Relaxed structures: Ti3ZnAl2

In Ti3ZnAl2, every Zn atom was replaced by Li or Ga. Each began in the structure of Ti3ZnAl2, and the atoms and the lattice relaxed within its symmetry.

Ti3ZnAl2 (Cmmm), relaxed in PBEsol (our DFT code):
{"group": "Cmmm", "cell": {"a": 3.907, "b": 11.716, "c": 4.046}, "sites": [["Al", "4j", 0, 0.1645, 0.5], ["Ti", "2a", 0, 0, 0], ["Ti", "4i", 0, 0.3331, 0], ["Zn", "2c", 0, 0.5, 0.5]]}

Ti3ZnAl2 (Cmmm), relaxed in LDA (VASP):
{"group": "Cmmm", "cell": {"a": 3.86, "b": 11.576, "c": 4.022}, "sites": [["Al", "4j", 0, 0.1641, 0.5], ["Ti", "2a", 0, 0, 0], ["Ti", "4i", 0, 0.3331, 0], ["Zn", "2c", 0, 0.5, 0.5]]}

Ti3ZnAl2 (Cmmm), relaxed in TM (VASP):
{"group": "Cmmm", "cell": {"a": 3.934, "b": 11.796, "c": 4.02}, "sites": [["Al", "4j", 0, 0.165, 0.5], ["Ti", "2a", 0, 0, 0], ["Ti", "4i", 0, 0.3333, 0], ["Zn", "2c", 0, 0.5, 0.5]]}

Ti3ZnAl2 (Cmmm), relaxed in r2SCAN+SOC (our DFT code):
{"group": "Cmmm", "cell": {"a": 3.944, "b": 11.83, "c": 4.05}, "sites": [["Al", "4j", 0, 0.165, 0.5], ["Ti", "2a", 0, 0, 0], ["Ti", "4i", 0, 0.3332, 0], ["Zn", "2c", 0, 0.5, 0.5]]}

Ti3ZnAl2 (Cmmm), relaxed in HSE06 (our DFT code):
{"group": "Cmmm", "cell": {"a": 3.979, "b": 11.868, "c": 4.022}, "sites": [["Al", "4j", 0, 0.1657, 0.5], ["Ti", "2a", 0, 0, 0], ["Ti", "4i", 0, 0.3329, 0], ["Zn", "2c", 0, 0.5, 0.5]]}

Ti3ZnAl2 (Cmmm), relaxed in HSE12s (our DFT code):
{"group": "Cmmm", "cell": {"a": 3.978, "b": 11.873, "c": 4.032}, "sites": [["Al", "4j", 0, 0.1658, 0.5], ["Ti", "2a", 0, 0, 0], ["Ti", "4i", 0, 0.3329, 0], ["Zn", "2c", 0, 0.5, 0.5]]}

Ti3LiAl2 (Cmmm), relaxed in PBEsol (our DFT code):
{"group": "Cmmm", "cell": {"a": 3.946, "b": 11.9, "c": 4.016}, "sites": [["Al", "4j", 0, 0.1654, 0.5], ["Li", "2c", 0, 0.5, 0.5], ["Ti", "2a", 0, 0, 0], ["Ti", "4i", 0, 0.3317, 0]]}

Ti3LiAl2 (Cmmm), relaxed in LDA (VASP):
{"group": "Cmmm", "cell": {"a": 3.884, "b": 11.718, "c": 4.013}, "sites": [["Al", "4j", 0, 0.1648, 0.5], ["Li", "2c", 0, 0.5, 0.5], ["Ti", "2a", 0, 0, 0], ["Ti", "4i", 0, 0.3317, 0]]}

Ti3LiAl2 (Cmmm), relaxed in r2SCAN+SOC (our DFT code):
{"group": "Cmmm", "cell": {"a": 4.023, "b": 12.126, "c": 3.957}, "sites": [["Al", "4j", 0, 0.1665, 0.5], ["Li", "2c", 0, 0.5, 0.5], ["Ti", "2a", 0, 0, 0], ["Ti", "4i", 0, 0.3319, 0]]}

Ti3LiAl2 (Cmmm), relaxed in HSE06 (our DFT code):
{"group": "Cmmm", "cell": {"a": 4.024, "b": 12.177, "c": 3.922}, "sites": [["Al", "4j", 0, 0.1664, 0.5], ["Li", "2c", 0, 0.5, 0.5], ["Ti", "2a", 0, 0, 0], ["Ti", "4i", 0, 0.3324, 0]]}

Ti3LiAl2 (Cmmm), relaxed in HSE12s (our DFT code):
{"group": "Cmmm", "cell": {"a": 4.01, "b": 12.15, "c": 3.956}, "sites": [["Al", "4j", 0, 0.167, 0.5], ["Li", "2c", 0, 0.5, 0.5], ["Ti", "2a", 0, 0, 0], ["Ti", "4i", 0, 0.3323, 0]]}

Ti3GaAl2 (Cmmm), relaxed in PBEsol (our DFT code):
{"group": "Cmmm", "cell": {"a": 3.935, "b": 11.834, "c": 4.001}, "sites": [["Al", "4j", 0, 0.167, 0.5], ["Ga", "2c", 0, 0.5, 0.5], ["Ti", "2a", 0, 0, 0], ["Ti", "4i", 0, 0.3337, 0]]}

Ti3GaAl2 (Cmmm), relaxed in LDA (VASP):
{"group": "Cmmm", "cell": {"a": 3.891, "b": 11.709, "c": 3.972}, "sites": [["Al", "4j", 0, 0.1667, 0.5], ["Ga", "2c", 0, 0.5, 0.5], ["Ti", "2a", 0, 0, 0], ["Ti", "4i", 0, 0.3338, 0]]}

Ti3GaAl2 (Cmmm), relaxed in TM (VASP):
{"group": "Cmmm", "cell": {"a": 3.956, "b": 11.877, "c": 4.001}, "sites": [["Al", "4j", 0, 0.1672, 0.5], ["Ga", "2c", 0, 0.5, 0.5], ["Ti", "2a", 0, 0, 0], ["Ti", "4i", 0, 0.3338, 0]]}

Ti3GaAl2 (Cmmm), relaxed in r2SCAN+SOC (our DFT code):
{"group": "Cmmm", "cell": {"a": 3.962, "b": 11.905, "c": 4.026}, "sites": [["Al", "4j", 0, 0.1673, 0.5], ["Ga", "2c", 0, 0.5, 0.5], ["Ti", "2a", 0, 0, 0], ["Ti", "4i", 0, 0.3337, 0]]}

Ti3GaAl2 (Cmmm), relaxed in HSE06 (our DFT code):
{"group": "Cmmm", "cell": {"a": 3.946, "b": 11.875, "c": 4.052}, "sites": [["Al", "4j", 0, 0.1673, 0.5], ["Ga", "2c", 0, 0.5, 0.5], ["Ti", "2a", 0, 0, 0], ["Ti", "4i", 0, 0.3335, 0]]}

Ti3GaAl2 (Cmmm), relaxed in HSE12s (our DFT code):
{"group": "Cmmm", "cell": {"a": 3.94, "b": 11.85, "c": 4.068}, "sites": [["Al", "4j", 0, 0.1673, 0.5], ["Ga", "2c", 0, 0.5, 0.5], ["Ti", "2a", 0, 0, 0], ["Ti", "4i", 0, 0.3334, 0]]}

Ti3LiAl2 (Cmmm), held on the lattice of Ti3ZnAl2, relaxed in r2SCAN (our DFT code):
{"group": "Cmmm", "cell": {"a": 3.946, "b": 11.833, "c": 4.048}, "sites": [["Al", "4j", 0, 0.166, 0.5], ["Li", "2c", 0, 0.5, 0.5], ["Ti", "2a", 0, 0, 0], ["Ti", "4i", 0, 0.3319, 0]]}

Ti3LiAl2 (Cmmm), held on the lattice of Ti3ZnAl2, relaxed in PBEsol (our DFT code):
{"group": "Cmmm", "cell": {"a": 3.907, "b": 11.717, "c": 4.045}, "sites": [["Al", "4j", 0, 0.165, 0.5], ["Li", "2c", 0, 0.5, 0.5], ["Ti", "2a", 0, 0, 0], ["Ti", "4i", 0, 0.3318, 0]]}

Ti3LiAl2 (Cmmm), held on the lattice of Ti3ZnAl2, relaxed in LDA (VASP):
{"group": "Cmmm", "cell": {"a": 3.86, "b": 11.576, "c": 4.022}, "sites": [["Al", "4j", 0, 0.1645, 0.5], ["Li", "2c", 0, 0.5, 0.5], ["Ti", "2a", 0, 0, 0], ["Ti", "4i", 0, 0.3319, 0]]}

Ti3LiAl2 (Cmmm), held on the lattice of Ti3ZnAl2, relaxed in r2SCAN+SOC (our DFT code):
{"group": "Cmmm", "cell": {"a": 3.944, "b": 11.83, "c": 4.05}, "sites": [["Al", "4j", 0, 0.166, 0.5], ["Li", "2c", 0, 0.5, 0.5], ["Ti", "2a", 0, 0, 0], ["Ti", "4i", 0, 0.3319, 0]]}

Ti3LiAl2 (Cmmm), held on the lattice of Ti3ZnAl2, relaxed in HSE06 (our DFT code):
{"group": "Cmmm", "cell": {"a": 3.979, "b": 11.867, "c": 4.021}, "sites": [["Al", "4j", 0, 0.1667, 0.5], ["Li", "2c", 0, 0.5, 0.5], ["Ti", "2a", 0, 0, 0], ["Ti", "4i", 0, 0.3317, 0]]}

Ti3LiAl2 (Cmmm), held on the lattice of Ti3ZnAl2, relaxed in HSE12s (our DFT code):
{"group": "Cmmm", "cell": {"a": 3.979, "b": 11.872, "c": 4.032}, "sites": [["Al", "4j", 0, 0.167, 0.5], ["Li", "2c", 0, 0.5, 0.5], ["Ti", "2a", 0, 0, 0], ["Ti", "4i", 0, 0.3318, 0]]}
